Computed properties of CoAuSi2 (Pmn21)

The starting structure is that of NiGe (Pnma), with Ni replaced by equal parts of Co and Au and Ge replaced by Si in one ordered arrangement.

The geometry is from PBEsol (420 eV cutoff) under symmetry constraints. Values from the machine-learned potential PET-OMat-S and r2SCAN follow a separate relaxation.

Computing times, on virtual CPUs of a shared Intel Xeon (Granite Rapids) server
Method | k-points | One run
PBEsol | 10×6×6 | 2.2 min on 1 CPU
r2SCAN | 10×6×6 | 3.2 min on 1 CPU
PET-OMat-S | n/a | under 1 s on 1 CPU
One run is the wall time to compute the 8-atom cell from scratch, at fixed geometry with those k-points, plus any analysis of its bands, orbitals and charges, which differs between methods.

The density of states is a broadened average over interpolated bands, and can be 20% or more from the value at the Fermi level itself. The properties listed below are for a state with no moment on Co.

The crystal is orthorhombic (Pmn21). Its primitive cell in POSCAR format:
CoAuSi2
1.0
3.4768 0 0
0 5.4317 0
0 0 5.8519
Si Co Au
4 2 2
Direct
0.5 0.0986 0.9081
0 0.4344 0.0749
0.5 0.5656 0.5749
0 0.9014 0.4081
0 0.2563 0.6973
0.5 0.7437 0.1973
0.5 0.2286 0.3196
0 0.7714 0.8196

Property | Method and value
Formation energy (eV/atom) | PBEsol gives −0.218, PET-OMat-S gives −0.113, r2SCAN gives −0.028
Volume per atom (Å³) | PBEsol gives 13.81, PET-OMat-S gives 14.35, r2SCAN gives 14.00
Bulk modulus (GPa) | PET-OMat-S gives 145
Density of states at E_F (states/eV per atom) | PBEsol gives 0.33, r2SCAN gives 0.32

It has no band gap in PBEsol.

At 0 K, PET-OMat-S finds no imaginary vibration in a supercell of 16 atoms.